Relaxed structures: TiNiGe

One point defect at a time was put into TiNiGe: Ni vacancy; Ti-on-Ni antisite. The perfect cell has 24 atoms. Its lattice was held, and the atoms relaxed.

TiNiGe (P4/nmm), relaxed in LDA (our DFT code):
{"group": "P4/nmm", "origin": 2, "cell": {"a": 3.606, "c": 6.135}, "sites": [["Ge", "2c", 0.25, 0.25, 0.2557], ["Ni", "2a", 0.25, 0.75, 0], ["Ti", "2c", 0.25, 0.25, 0.6746]]}

TiNiGe (P4/nmm), relaxed in r2SCAN+rVV10 (our DFT code):
{"group": "P4/nmm", "origin": 2, "cell": {"a": 3.651, "c": 6.21}, "sites": [["Ge", "2c", 0.25, 0.25, 0.2549], ["Ni", "2a", 0.25, 0.75, 0], ["Ti", "2c", 0.25, 0.25, 0.6748]]}

A neutral Ni vacancy in TiNiGe (P4/nmm), 24-atom cell, relaxed in r2SCAN (our DFT code):
{"group": "I-4m2", "cell": {"a": 7.327, "c": 12.446}, "sites": [["Ge", "8i", 0, 0.2421, 0.1208], ["Ge", "8i", 0, 0.2455, 0.6298], ["Ni", "2b", 0, 0, 0.5], ["Ni", "4f", 0, 0.5, 0.502], ["Ni", "8g", 0.2456, 0.2456, 0.5], ["Ti", "8i", 0, 0.2513, 0.84], ["Ti", "8i", 0, 0.257, 0.337]]}

A neutral Ni vacancy in TiNiGe (P4/nmm), 24-atom cell, relaxed in PBEsol (VASP):
{"group": "I-4m2", "cell": {"a": 7.284, "c": 12.4}, "sites": [["Ge", "8i", 0, 0.2406, 0.1206], ["Ge", "8i", 0, 0.2451, 0.63], ["Ni", "2b", 0, 0, 0.5], ["Ni", "4f", 0, 0.5, 0.5018], ["Ni", "8g", 0.2456, 0.2456, 0.5], ["Ti", "8i", 0, 0.2525, 0.8389], ["Ti", "8i", 0, 0.2578, 0.336]]}

A neutral Ni vacancy in TiNiGe (P4/nmm), 24-atom cell, relaxed in LDA (our DFT code):
{"group": "I-4m2", "cell": {"a": 7.212, "c": 12.27}, "sites": [["Ge", "8i", 0, 0.2407, 0.1207], ["Ge", "8i", 0, 0.2451, 0.6301], ["Ni", "2b", 0, 0, 0.5], ["Ni", "4f", 0, 0.5, 0.5018], ["Ni", "8g", 0.2455, 0.2455, 0.5], ["Ti", "8i", 0, 0.2524, 0.8393], ["Ti", "8i", 0, 0.2576, 0.3362]]}

A neutral Ni vacancy in TiNiGe (P4/nmm), 24-atom cell, relaxed in r2SCAN+rVV10 (our DFT code):
{"group": "I-4m2", "cell": {"a": 7.302, "c": 12.421}, "sites": [["Ge", "8i", 0, 0.2417, 0.1207], ["Ge", "8i", 0, 0.2453, 0.6298], ["Ni", "2b", 0, 0, 0.5], ["Ni", "4f", 0, 0.5, 0.502], ["Ni", "8g", 0.2455, 0.2455, 0.5], ["Ti", "8i", 0, 0.2515, 0.8397], ["Ti", "8i", 0, 0.2573, 0.3366]]}

A neutral Ti-on-Ni antisite in TiNiGe (P4/nmm), 24-atom cell, relaxed in r2SCAN (our DFT code):
{"group": "I-4m2", "cell": {"a": 7.327, "c": 12.446}, "sites": [["Ge", "8i", 0, 0.2509, 0.6217], ["Ge", "8i", 0, 0.2547, 0.1353], ["Ni", "2b", 0, 0, 0.5], ["Ni", "4f", 0, 0.5, 0.0011], ["Ni", "8g", 0.2451, 0.2451, 0], ["Ti", "2a", 0, 0, 0], ["Ti", "8i", 0, 0.2468, 0.3416], ["Ti", "8i", 0, 0.2559, 0.8281]]}

A neutral Ti-on-Ni antisite in TiNiGe (P4/nmm), 24-atom cell, relaxed in PBEsol (VASP):
{"group": "I-4m2", "cell": {"a": 7.284, "c": 12.4}, "sites": [["Ge", "8i", 0, 0.2514, 0.6223], ["Ge", "8i", 0, 0.2548, 0.1356], ["Ni", "2b", 0, 0, 0.5], ["Ni", "4f", 0, 0.5, 0.0012], ["Ni", "8g", 0.2454, 0.2454, 0], ["Ti", "2a", 0, 0, 0], ["Ti", "8i", 0, 0.2466, 0.3413], ["Ti", "8i", 0, 0.2545, 0.8281]]}

A neutral Ti-on-Ni antisite in TiNiGe (P4/nmm), 24-atom cell, relaxed in LDA (our DFT code):
{"group": "I-4m2", "cell": {"a": 7.212, "c": 12.27}, "sites": [["Ge", "8i", 0, 0.2515, 0.6226], ["Ge", "8i", 0, 0.255, 0.1358], ["Ni", "2b", 0, 0, 0.5], ["Ni", "4f", 0, 0.5, 0.0011], ["Ni", "8g", 0.2456, 0.2456, 0], ["Ti", "2a", 0, 0, 0], ["Ti", "8i", 0, 0.2466, 0.3416], ["Ti", "8i", 0, 0.2541, 0.8284]]}

A neutral Ti-on-Ni antisite in TiNiGe (P4/nmm), 24-atom cell, relaxed in r2SCAN+rVV10 (our DFT code):
{"group": "I-4m2", "cell": {"a": 7.302, "c": 12.421}, "sites": [["Ge", "8i", 0, 0.2451, 0.8854], ["Ge", "8i", 0, 0.249, 0.3718], ["Ni", "2c", 0, 0.5, 0.25], ["Ni", "4e", 0, 0, 0.2488], ["Ni", "8h", 0.2452, 0.2548, 0.75], ["Ti", "2d", 0, 0.5, 0.75], ["Ti", "8i", 0, 0.2445, 0.5779], ["Ti", "8i", 0, 0.2533, 0.0914]]}
